Relaxed structures: PbGe2SnTe5

The Ge and Sn atoms of PbGe2SnTe5 were arranged in different patterns on the sites that they share. All patterns used one cell of 18 atoms with 6 of these sites, and the atoms and the lattice relaxed.

PbGe2SnTe5 (P3m1), P3m1 order with 20% unlike pairs, relaxed in rev-vdW-DF2 (VASP):
{"group": "P3m1", "cell": {"a": 4.274, "c": 17.214}, "sites": [["Ge", "1b", "1/3", "2/3", 0.8982], ["Ge", "1c", "2/3", "1/3", 0.1009], ["Pb", "1a", 0, 0, 0.3292], ["Sn", "1a", 0, 0, 0.6823], ["Te", "1a", 0, 0, 0.9896], ["Te", "1b", "1/3", "2/3", 0.1882], ["Te", "1b", "1/3", "2/3", 0.5844], ["Te", "1c", "2/3", "1/3", 0.4322], ["Te", "1c", "2/3", "1/3", 0.7951]]}

PbGe2SnTe5 (P3m1), P3m1 order with 40% unlike pairs, relaxed in rev-vdW-DF2 (VASP):
{"group": "P3m1", "cell": {"a": 4.269, "c": 17.291}, "sites": [["Ge", "1a", 0, 0, 0.3299], ["Ge", "1b", "1/3", "2/3", 0.8939], ["Pb", "1a", 0, 0, 0.6666], ["Sn", "1c", "2/3", "1/3", 0.11], ["Te", "1a", 0, 0, 0.0029], ["Te", "1b", "1/3", "2/3", 0.2132], ["Te", "1b", "1/3", "2/3", 0.5636], ["Te", "1c", "2/3", "1/3", 0.4131], ["Te", "1c", "2/3", "1/3", 0.8066]]}

PbGe2SnTe5 (P3m1), P3m1 order with 30% unlike pairs, relaxed in rev-vdW-DF2 (VASP):
{"group": "P3m1", "cell": {"a": 4.271, "c": 34.52}, "sites": [["Ge", "1a", 0, 0, 0.8345], ["Ge", "1b", "1/3", "2/3", 0.4495], ["Ge", "1c", "2/3", "1/3", 0.0522], ["Ge", "1c", "2/3", "1/3", 0.5512], ["Pb", "1a", 0, 0, 0.1659], ["Pb", "1a", 0, 0, 0.6654], ["Sn", "1a", 0, 0, 0.3417], ["Sn", "1b", "1/3", "2/3", 0.9446], ["Te", "1a", 0, 0, 0.4946], ["Te", "1a", 0, 0, 0.9989], ["Te", "1b", "1/3", "2/3", 0.0964], ["Te", "1b", "1/3", "2/3", 0.2927], ["Te", "1b", "1/3", "2/3", 0.5943], ["Te", "1b", "1/3", "2/3", 0.7929], ["Te", "1c", "2/3", "1/3", 0.2176], ["Te", "1c", "2/3", "1/3", 0.3975], ["Te", "1c", "2/3", "1/3", 0.7168], ["Te", "1c", "2/3", "1/3", 0.893]]}

PbGe2SnTe5 (P3m1), P3m1 order with 10% unlike pairs, relaxed in rev-vdW-DF2 (VASP):
{"group": "P3m1", "cell": {"a": 4.266, "c": 34.482}, "sites": [["Ge", "1a", 0, 0, 0.3411], ["Ge", "1b", "1/3", "2/3", 0.4437], ["Ge", "1c", "2/3", "1/3", 0.0583], ["Ge", "1c", "2/3", "1/3", 0.5444], ["Pb", "1a", 0, 0, 0.1726], ["Pb", "1a", 0, 0, 0.6576], ["Sn", "1a", 0, 0, 0.8345], ["Sn", "1b", "1/3", "2/3", 0.9494], ["Te", "1a", 0, 0, 0.0022], ["Te", "1a", 0, 0, 0.4938], ["Te", "1b", "1/3", "2/3", 0.1017], ["Te", "1b", "1/3", "2/3", 0.2992], ["Te", "1b", "1/3", "2/3", 0.5898], ["Te", "1b", "1/3", "2/3", 0.7856], ["Te", "1c", "2/3", "1/3", 0.2242], ["Te", "1c", "2/3", "1/3", 0.398], ["Te", "1c", "2/3", "1/3", 0.7097], ["Te", "1c", "2/3", "1/3", 0.8941]]}
